Relaxed structures: Co2FeAl

The amount of Cu in Co2FeAl was varied, by putting it in place of one Fe atom in cells of 32 and 16 atoms. In each cell the atoms and the lattice relaxed.

Cu substituting for Fe in Co2FeAl (Fm-3m), 12.5% Cu, spin-polarized, relaxed in PBEsol:
{"group": "Fm-3m", "cell": {"a": 11.238}, "sites": [["Al", "8c", 0.25, 0.25, 0.25], ["Al", "24e", 0, 0, 0.2477], ["Co", "32f", 0.1246, 0.1246, 0.3754], ["Co", "32f", 0.1271, 0.1271, 0.1271], ["Cu", "4a", 0, 0, 0], ["Fe", "4b", 0, 0, 0.5], ["Fe", "24d", 0, 0.25, 0.25]]}

Cu substituting for Fe in Co2FeAl (Fm-3m), 12.5% Cu, spin-polarized, relaxed in r2SCAN:
{"group": "Fm-3m", "cell": {"a": 11.332}, "sites": [["Al", "8c", 0.25, 0.25, 0.25], ["Al", "24e", 0, 0, 0.2513], ["Co", "32f", 0.1246, 0.1246, 0.1246], ["Co", "32f", 0.1251, 0.1251, 0.3749], ["Cu", "4a", 0, 0, 0], ["Fe", "4b", 0, 0, 0.5], ["Fe", "24d", 0, 0.25, 0.25]]}

Cu substituting for Fe in Co2FeAl (Fm-3m), 25% Cu, spin-polarized, relaxed in PBEsol:
{"group": "Pm-3m", "cell": {"a": 5.616}, "sites": [["Al", "1b", 0.5, 0.5, 0.5], ["Al", "3d", 0, 0, 0.5], ["Co", "8g", 0.2524, 0.2524, 0.2524], ["Cu", "1a", 0, 0, 0], ["Fe", "3c", 0, 0.5, 0.5]]}

Cu substituting for Fe in Co2FeAl (Fm-3m), 25% Cu, spin-polarized, relaxed in r2SCAN:
{"group": "Pm-3m", "cell": {"a": 5.673}, "sites": [["Al", "1b", 0.5, 0.5, 0.5], ["Al", "3d", 0, 0, 0.5], ["Co", "8g", 0.2497, 0.2497, 0.2497], ["Cu", "1a", 0, 0, 0], ["Fe", "3c", 0, 0.5, 0.5]]}
